Relaxed structures: Sc5Ga2Si

In Sc5Ga2Si, one Sc atom in 20 (11-fold site) was replaced by Mg or Nb. All runs used one cell of 32 atoms, in which the atoms and the lattice relaxed.

Sc5Ga2Si (Fmmm), relaxed in r2SCAN:
{"group": "Fmmm", "cell": {"a": 10.16, "b": 10.163, "c": 12.558}, "sites": [["Ga", "8g", 0.129, 0, 0], ["Ga", "8h", 0, 0.1291, 0.5], ["Sc", "8e", 0.25, 0.25, 0], ["Sc", "16m", 0, 0.1649, 0.1493], ["Sc", "16n", 0.165, 0, 0.3507], ["Si", "8f", 0.25, 0.25, 0.25]]}

Sc5Ga2Si (Fmmm), relaxed in PBEsol:
{"group": "Fmmm", "cell": {"a": 10.095, "b": 10.097, "c": 12.343}, "sites": [["Ga", "8g", 0.1292, 0, 0], ["Ga", "8h", 0, 0.1293, 0.5], ["Sc", "8e", 0.25, 0.25, 0], ["Sc", "16m", 0, 0.165, 0.1503], ["Sc", "16n", 0.1649, 0, 0.3497], ["Si", "8f", 0.25, 0.25, 0.25]]}

Sc5Ga2Si (Fmmm), relaxed in HSE06:
{"group": "Fmmm", "cell": {"a": 10.159, "b": 10.159, "c": 12.647}, "sites": [["Ga", "8g", 0.1302, 0, 0], ["Ga", "8h", 0, 0.1301, 0.5], ["Sc", "8e", 0.25, 0.25, 0], ["Sc", "16m", 0, 0.1633, 0.1493], ["Sc", "16n", 0.1631, 0, 0.3506], ["Si", "8f", 0.25, 0.25, 0.25]]}

Sc5Ga2Si (Fmmm), relaxed in HISS:
{"group": "Fmmm", "cell": {"a": 10.112, "b": 10.117, "c": 12.724}, "sites": [["Ga", "8g", 0.1295, 0, 0], ["Ga", "8h", 0, 0.1297, 0.5], ["Sc", "8e", 0.25, 0.25, 0], ["Sc", "16m", 0, 0.1629, 0.149], ["Sc", "16n", 0.1632, 0, 0.3511], ["Si", "8f", 0.25, 0.25, 0.25]]}

Mg substituting for Sc (11-fold site) in Sc5Ga2Si (Fmmm), 1 in 20, relaxed in r2SCAN:
32
Lattice="-3.5997 3.6069 6.2697 3.6069 -3.5997 6.2697 7.1612 7.1612 0.0084" pbc="T T T"
Sc 3.56 3.597 0.069
Sc 2.423 1.151 1.87
Sc 4.813 5.996 1.883
Si 0.014 0.012 3.121
Si 3.658 3.546 3.175
Sc 2.372 5.976 4.327
Sc 2.418 -1.186 4.397
Sc 4.788 1.185 4.434
Sc 1.224 2.434 4.383
Sc 5.96 4.735 4.429
Sc 4.752 8.355 4.373
Ga 4.522 -0.961 6.247
Sc -0.005 0.012 6.247
Ga 2.643 0.918 6.247
Ga -0.92 2.683 6.235
Ga 0.925 4.528 6.248
Ga 6.263 2.66 6.346
Sc 3.601 3.564 6.339
Ga 8.098 4.495 6.267
Ga 4.481 6.251 6.262
Ga 2.647 8.084 6.262
Sc 2.398 -1.205 8.126
Sc 1.154 2.427 8.139
Sc 4.761 8.365 8.14
Mg 4.678 1.074 8.169
Sc 5.999 4.817 8.153
Sc 2.385 5.988 8.156
Si 0.016 0.018 9.39
Si 3.55 3.661 9.444
Sc 2.437 1.228 10.653
Sc 4.739 5.963 10.699
Sc 0.015 -0.001 12.517

Mg substituting for Sc (11-fold site) in Sc5Ga2Si (Fmmm), 1 in 20, relaxed in PBEsol:
32
Lattice="-3.5793 3.5852 6.1496 3.5852 -3.5793 6.1496 7.1267 7.1267 0.0068" pbc="T T T"
Sc 3.542 3.578 0.067
Sc 2.415 1.137 1.846
Sc 4.798 5.963 1.857
Si 0.015 0.01 3.061
Si 3.64 3.534 3.122
Sc 2.363 5.945 4.232
Sc 2.399 -1.183 4.307
Sc 4.763 1.181 4.343
Sc 1.22 2.423 4.281
Sc 5.935 4.711 4.335
Sc 4.728 8.31 4.273
Ga 4.499 -0.961 6.124
Ga 2.621 0.917 6.124
Ga -0.918 2.664 6.106
Ga 0.924 4.506 6.123
Ga 4.459 6.216 6.138
Sc 7.118 7.137 6.134
Ga 2.634 8.041 6.138
Ga 6.229 2.647 6.229
Sc 3.581 3.545 6.217
Ga 8.061 4.479 6.154
Sc 2.391 -1.192 7.982
Mg 4.658 1.075 8.02
Sc 1.14 2.417 7.995
Sc 5.966 4.801 8.007
Sc 2.372 5.954 8.009
Sc 4.739 8.321 7.994
Si 0.013 0.018 9.211
Si 3.537 3.643 9.271
Sc 2.426 1.223 10.43
Sc 4.714 5.938 10.484
Sc 7.14 7.121 12.283

Mg substituting for Sc (11-fold site) in Sc5Ga2Si (Fmmm), 1 in 20, relaxed in HSE06:
32
Lattice="-3.6019 3.6105 6.3316 3.6105 -3.6019 6.3316 7.1361 7.1361 0.0102" pbc="T T T"
Sc 3.548 3.586 0.066
Sc 2.431 1.137 1.892
Sc 4.778 5.986 1.907
Si 0.014 0.016 3.151
Si 3.654 3.523 3.203
Sc 2.43 -1.177 4.438
Sc 1.207 2.441 4.426
Sc 2.361 5.967 4.359
Sc 4.721 8.327 4.42
Sc 4.768 1.161 4.472
Sc 5.955 4.705 4.473
Ga 4.525 -0.975 6.309
Sc -0.003 0.012 6.314
Ga 2.631 0.919 6.309
Ga -0.925 2.681 6.301
Ga 0.918 4.524 6.315
Ga 8.08 4.474 6.331
Ga 4.469 6.226 6.322
Ga 2.62 8.075 6.322
Ga 6.244 2.638 6.406
Sc 3.59 3.552 6.397
Sc 2.407 -1.199 8.203
Sc 1.141 2.436 8.223
Sc 5.99 4.782 8.239
Sc 2.385 5.991 8.242
Sc 4.725 8.331 8.222
Mg 4.66 1.054 8.263
Si 0.021 0.019 9.483
Si 3.527 3.658 9.534
Sc 2.445 1.211 10.758
Sc 4.71 5.959 10.805
Sc 0.016 0.001 12.646

Mg substituting for Sc (11-fold site) in Sc5Ga2Si (Fmmm), 1 in 20, relaxed in HISS:
32
Lattice="-3.5841 3.5923 6.3773 3.5923 -3.5841 6.3773 7.1015 7.1015 0.0098" pbc="T T T"
Sc 3.532 3.567 0.061
Sc 2.419 1.135 1.899
Sc 4.745 5.954 1.912
Si 0.014 0.017 3.173
Si 3.634 3.505 3.22
Sc 2.354 5.942 4.399
Sc 2.419 -1.169 4.475
Sc 4.74 1.152 4.502
Sc 1.199 2.423 4.469
Sc 5.927 4.687 4.508
Sc 4.697 8.285 4.458
Ga -0.917 2.671 6.348
Ga 4.498 -0.962 6.358
Sc -0.001 0.01 6.367
Ga 2.626 0.91 6.358
Ga 6.216 2.628 6.439
Sc 3.571 3.536 6.438
Sc -3.579 3.587 6.367
Ga 8.035 4.447 6.378
Ga 0.909 4.497 6.361
Ga 4.446 6.199 6.37
Ga 2.611 8.034 6.37
Sc 2.398 -1.19 8.257
Mg 4.641 1.053 8.323
Sc 1.139 2.423 8.277
Sc 5.958 4.749 8.29
Sc 2.377 5.965 8.299
Sc 4.701 8.289 8.277
Si 0.021 0.018 9.55
Si 3.509 3.638 9.597
Sc 2.427 1.203 10.846
Sc 4.691 5.931 10.885

Nb substituting for Sc (11-fold site) in Sc5Ga2Si (Fmmm), 1 in 20, relaxed in r2SCAN:
32
Lattice="-3.5628 3.5765 6.25 3.5765 -3.5628 6.25 7.1704 7.1704 0.0161" pbc="T T T"
Sc 3.544 3.603 0.082
Sc 2.35 1.202 1.878
Sc 4.74 5.974 1.883
Si 0.007 0.014 3.129
Si 3.522 3.631 3.087
Sc 4.76 1.19 4.34
Sc 2.389 -1.18 4.381
Sc 1.226 2.505 4.352
Sc 5.983 4.771 4.395
Sc 2.374 5.943 4.356
Sc 4.764 8.334 4.4
Sc 0.018 0.013 6.221
Ga -0.897 2.673 6.232
Ga 4.494 -0.881 6.254
Ga 2.689 0.925 6.254
Ga 6.209 2.64 6.265
Sc 3.61 3.551 6.332
Ga 0.935 4.505 6.324
Ga 8.094 4.524 6.283
Ga 4.521 6.241 6.276
Ga 2.671 8.09 6.276
Sc 2.451 -1.118 8.138
Nb 4.75 1.18 8.129
Sc 1.209 2.357 8.128
Sc 5.981 4.747 8.133
Sc 2.438 6.008 8.139
Sc 4.803 8.373 8.125
Si 3.638 3.529 9.337
Si 0.021 0.014 9.379
Sc 2.512 1.233 10.602
Sc 4.778 5.99 10.645
Sc 0.02 0.025 12.471

Nb substituting for Sc (11-fold site) in Sc5Ga2Si (Fmmm), 1 in 20, relaxed in PBEsol:
32
Lattice="-3.5507 3.5584 6.1158 3.5584 -3.5507 6.1158 7.138 7.138 0.009" pbc="T T T"
Sc 3.534 3.584 0.058
Sc 4.71 5.948 1.849
Sc 2.329 1.195 1.85
Si 3.498 3.613 3.022
Si 0.001 0.013 3.058
Sc 4.724 1.17 4.209
Sc 2.38 -1.175 4.274
Sc 1.208 2.492 4.255
Sc 5.964 4.749 4.278
Sc 2.355 5.91 4.269
Sc 4.745 8.3 4.293
Ga 4.479 -0.878 6.12
Sc 0.018 0.011 6.091
Ga 2.676 0.924 6.12
Ga 6.174 2.619 6.111
Ga -0.902 2.653 6.108
Ga 8.06 4.506 6.144
Ga 4.505 6.202 6.13
Ga 2.648 8.059 6.13
Sc 3.588 3.538 6.173
Ga 0.933 4.487 6.211
Sc 2.432 -1.122 7.976
Nb 4.742 1.187 7.956
Sc 1.199 2.333 7.966
Sc 5.952 4.713 7.965
Sc 2.436 5.991 7.975
Sc 4.772 8.326 7.955
Si 3.617 3.502 9.138
Si 0.017 0.005 9.174
Sc 2.496 1.212 10.371
Sc 4.753 5.968 10.394
Sc 0.015 0.021 12.207

Nb substituting for Sc (11-fold site) in Sc5Ga2Si (Fmmm), 1 in 20, relaxed in HSE06:
32
Lattice="-3.5456 3.5674 6.3315 3.5674 -3.5456 6.3315 7.1596 7.1596 0.0255" pbc="T T T"
Sc 3.525 3.603 0.107
Sc 2.35 1.206 1.904
Sc 4.724 5.974 1.912
Si 3.524 3.632 3.117
Si 0.011 0.013 3.178
Sc 2.39 -1.166 4.441
Sc 4.749 1.192 4.416
Sc 1.241 2.538 4.398
Sc 2.38 5.937 4.385
Sc 4.737 8.294 4.449
Sc 5.972 4.761 4.466
Ga 4.481 -0.877 6.326
Sc 0.017 0.02 6.297
Ga 2.679 0.925 6.326
Ga -0.885 2.672 6.305
Ga 6.194 2.637 6.359
Sc 3.614 3.536 6.439
Ga 0.947 4.503 6.412
Ga 8.085 4.528 6.378
Ga 4.517 6.233 6.374
Ga 2.677 8.073 6.374
Sc 2.485 -1.071 8.247
Sc 1.216 2.361 8.236
Sc 5.985 4.735 8.244
Sc 4.797 8.353 8.242
Nb 4.701 1.145 8.26
Sc 2.448 6.005 8.261
Si 3.643 3.535 9.449
Si 0.024 0.022 9.509
Sc 2.549 1.252 10.73
Sc 4.772 5.983 10.797
Sc 0.031 0.028 12.628

Nb substituting for Sc (11-fold site) in Sc5Ga2Si (Fmmm), 1 in 20, relaxed in HISS:
32
Lattice="-3.5184 3.5425 6.3989 3.5425 -3.5184 6.3989 7.1173 7.1173 0.0284" pbc="T T T"
Sc 3.505 3.584 0.117
Sc 2.341 1.205 1.92
Sc 4.7 5.937 1.93
Si 3.511 3.614 3.145
Si 0.01 0.01 3.214
Sc 1.242 2.524 4.444
Sc 2.369 5.899 4.429
Sc 2.379 -1.151 4.499
Sc 4.728 1.197 4.49
Sc 5.925 4.731 4.525
Sc 4.712 8.242 4.502
Ga 4.449 -0.864 6.395
Sc 0.015 0.021 6.359
Ga 2.666 0.918 6.395
Ga 6.163 2.633 6.428
Ga -0.868 2.662 6.375
Ga 8.029 4.498 6.442
Ga 4.482 6.207 6.445
Ga 2.676 8.012 6.445
Sc 3.596 3.517 6.516
Ga 0.939 4.469 6.468
Sc 2.466 -1.064 8.326
Nb 4.665 1.135 8.349
Sc 1.217 2.353 8.319
Sc 5.949 4.712 8.329
Sc 2.428 5.958 8.345
Sc 4.774 8.305 8.328
Si 3.626 3.523 9.544
Si 0.022 0.022 9.613
Sc 2.536 1.254 10.843
Sc 4.743 5.937 10.924
Sc 0.033 0.027 12.758
